Crystal record: In4B4N4As3P (P3m1)

In4B4N4As3P was built from AlBNP (P3m1; itself made from BN by substitution) by replacing Al by In, then replacing 75% of the P by As in an ordered pattern.

PBEsol: plane-wave DFT (VASP), gave the structure
PET-OMat-S: machine-learned potential, relaxed for itself

Computing times, on virtual CPUs of a shared server
Method | k-points | One run
PBEsol (VASP) | 5×4×4 | 3.4 min on 2 CPUs
PET-OMat-S | n/a | 1 s on 1 CPU
One run is the wall time to compute the 16-atom cell from scratch, at fixed geometry with those k-points, plus any analysis of its bands, orbitals and charges, which differs between methods.

The formation energy's elemental references include orthorhombic P.

The crystal is trigonal, P3m1 (No. 156), with a = 6.820 Å, c = 5.762 Å. Its sites are B 1a (0, 0, 0.547), 3d (0.5052, 0.0104, 0.551); N 1a (0, 0, 0.813), 3d (0.5021, 0.0042, 0.816); In 3d (0.1666, 0.3332, 0.965), 1c (2/3, 1/3, 0.982); As 3d (0.1664, 0.3328, 0.413); P 1c (2/3, 1/3, 0.424).

Method | Formation energy (eV/atom) | Volume per atom (Å³) | Bulk modulus (GPa)
PBEsol | −0.122 | 14.51 | n/a
PET-OMat-S | −0.089 | 14.97 | 110

It has no band gap in PBEsol.

At 0 K, PET-OMat-S finds no imaginary vibration at the zone centre.